Magnetic moments of Ag2MnCr3O8 (R3m)

The starting structure is that of Li2MnV3O8 (R3), with V replaced by Cr, and Li replaced by Ag.

VASP relaxed the atoms and the lattice in PBE+U, with PBE PAW potentials (O, Cr_pv, Mn_pv, Ag), a 520 eV cutoff, Gaussian smearing of 0.05 eV, U = 3.7 eV on Cr d, U = 3.9 eV on Mn d and 5×5×5 k-points along the computed cell's own vectors. r2SCAN was run once at that geometry, with no U, from the same starting spins. Its potential for Cr has the 3p shell in the core. The spins are collinear and spin–orbit coupling is left out, so no moment has an orbital part. An atom's moment is the part within a sphere round it, so the atoms' moments needn't add up to the cell's. In a test, such moments on V to Ni lay typically 0.2 to 0.4 μB from measured ordered moments. In a test, a search of spin orders like the one below ended with antiparallel spins for three in four known antiferromagnets, and with parallel ones for seven in eight ferromagnets.

Computing times, on virtual CPUs of a shared Intel Xeon server
Method | k-points | Work | Runs | Total CPU time
PBE+U (VASP) | 5×5×5 | 1 cell of 28 atoms, relaxed | 5 | 11 h
r2SCAN (VASP) | 5×5×5 | 1 cell of 28 atoms, fixed geometry | 1 | 2.3 h
A total includes any relaxation, mostly from another method's geometry, and further runs for band edges, spin states, other properties or references, whose cells and meshes can differ.

In a metal, r2SCAN tends to overstate moments. The PBE+U formation energy is against the pure elements, each relaxed by the same method but with no U on Cr or Mn. It includes the fitted corrections of Wang et al. (2021) that the Materials Project uses: −0.687 eV for each O, −1.999 eV for each Cr and −1.668 eV for each Mn. In a test on known compounds, such values lay typically 0.05 eV per atom from measured enthalpies, and over 0.18 in one case of ten. It doesn't show whether the crystal is stable against other compounds.

Net spin moment of the 28-atom cell: PBE+U gives 26.00 μB, r2SCAN gives 22.01 μB
Formation energy: PBE+U gives −1.670 eV/atom
Volume: PBE+U gives 12.05 Å³ per atom

In PBE+U the state given has parallel spins, and no gap or one of under 0.1 eV. Its spins started with sizes of 4 μB on Cr and 5 μB on Mn. The crystal was first relaxed from a start with parallel spins, and two other patterns of signs were then tried at that geometry. The first state is the one given. The nearest other had antiparallel spins that don't cancel, with a net moment of 6.30 μB for this cell, and lay 13 meV per atom of Cr or Mn above it. An order that wasn't tried may lie lower. The relaxation kept the symmetry of the atoms and their starting spins. Any distortions of under 0.02 Å were then averaged out. The crystal started in the space group R3 and ended in R3m. r2SCAN reached another spin state than PBE+U did.

The crystal is trigonal (R3m). Its 28-atom cell in JSON:
{"lattice_angstrom": [[6.1257, 0.0, 0.0], [-3.0628, -5.305, 0.0], [0.0, 3.5367, -10.3845]], "species": ["O", "O", "O", "O", "O", "O", "O", "O", "O", "O", "O", "O", "O", "O", "O", "O", "Cr", "Cr", "Cr", "Cr", "Cr", "Cr", "Mn", "Mn", "Ag", "Ag", "Ag", "Ag"], "fractional": [[0.865, 0.73, 0.595], [0.365, 0.73, 0.095], [0.6323, 0.2646, 0.8968], [0.1323, 0.2646, 0.3968], [0.6502, 0.3004, 0.3942], [0.1502, 0.3004, 0.8942], [0.0938, 0.744, 0.3942], [0.5938, 0.744, 0.8942], [0.6502, 0.744, 0.3942], [0.1502, 0.744, 0.8942], [0.8571, 0.2516, 0.1087], [0.3571, 0.2516, 0.6087], [0.3945, 0.2516, 0.1087], [0.8945, 0.2516, 0.6087], [0.8571, 0.7142, 0.1087], [0.3571, 0.7142, 0.6087], [0.0001, 0.5005, 0.5005], [0.5001, 0.5005, 0.0005], [0.5004, 0.5005, 0.5005], [0.0004, 0.5005, 0.0005], [0.0001, 0.0001, 0.5005], [0.5001, 0.0001, 0.0005], [0.0638, 0.1277, 0.1915], [0.5638, 0.1277, 0.6915], [0.9346, 0.8693, 0.8039], [0.4346, 0.8693, 0.3039], [0.7506, 0.5013, 0.2519], [0.2506, 0.5013, 0.7519]]}

Spin moments in μB, in the same order of atoms:
PBE+U: −0.07 −0.07 −0.05 −0.05 −0.11 −0.11 −0.11 −0.11 −0.11 −0.11 −0.08 −0.08 −0.08 −0.08 −0.08 −0.08 2.96 2.96 2.96 2.96 2.96 2.96 4.55 4.55 −0.07 −0.07 −0.13 −0.13
r2SCAN: −0.06 −0.06 −0.01 −0.01 −0.28 −0.28 −0.28 −0.28 −0.28 −0.28 −0.14 −0.14 −0.14 −0.14 −0.14 −0.14 2.80 2.80 2.80 2.80 2.80 2.80 4.39 4.39 −0.20 −0.20 −0.57 −0.57